Hf4C2GePb (P-6m2)

Hf4C2GePb was built from Hf4C2GeSn (P-6m2) by replacing Sn by Pb.

r2SCAN: meta-GGA DFT (our DFT code), gave the structure
HSE06: hybrid DFT (our DFT code), relaxed for itself
PBEsol: plane-wave DFT (our DFT code), relaxed for itself
PET-MAD-S 1.6: machine-learned potential, relaxed for itself

Computing times, on virtual CPUs of a shared AMD EPYC server
Method | k-points | One run
r2SCAN (our DFT code) | 14×14×3 | 2 min on 1 CPU
r2SCAN (VASP) | 14×14×3 | not given
PBEsol (our DFT code) | 14×14×3 | 76 s on 1 CPU
MS-PBEl (VASP) | 14×14×3 | not given
r2SCAN+SOC (our DFT code) | 14×14×3 | 3.9 min on 2 CPUs
HSE06 (our DFT code) | 11×11×3 | 1.9 min on 8 CPUs
HSEsol (our DFT code) | 11×11×3 | 2.2 min on 8 CPUs
PET-MAD-S 1.6 | n/a | under 1 s on 1 CPU
One run is the wall time to compute the 8-atom cell from scratch, at fixed geometry with those k-points, plus any analysis of its bands, orbitals and charges, which differs between methods.

The formation energy's elemental references include diamond-cubic C. HSE06 tends to make a metal's bands too wide and its moments too large, so a GGA is often nearer to measurement. The density of states is a broadened average over interpolated bands, and can be 20% or more from the value at the Fermi level itself.

Property | r2SCAN | HSE06 | PBEsol | PET-MAD-S 1.6
Formation energy (eV/atom) | −0.835 | −0.817 | −0.798 | −0.836
Volume per atom (Å³) | 16.86 | 16.85 | 16.51 | 16.86
Bulk modulus (GPa) | 148 | 151 | 149 | 134
Density of states at E_F (states/eV per atom) | 0.33 | 0.27 | 0.34 | n/a
Shear modulus (GPa) | 90 | 96 | 93 | 85
Debye temperature from elasticity (K) | 346 | 356 | 350 | 335
Highest phonon at Γ (cm⁻¹) | n/a | 602 | 598 | 565

It has no band gap in r2SCAN, and the states at the Fermi level are mainly Hf d. It has none in HSE06 or HSEsol either.

At 0 K, PBEsol finds no imaginary vibration at the zone centre.

The crystal is hexagonal, P-6m2 (No. 187), with a = 3.334 Å, c = 14.014 Å. Its sites are C 2h (1/3, 2/3, 0.2620); Ge 1b (0, 0, 1/2); Pb 1e (2/3, 1/3, 0); Hf 2i (2/3, 1/3, 0.3508), 2g (0, 0, 0.1760).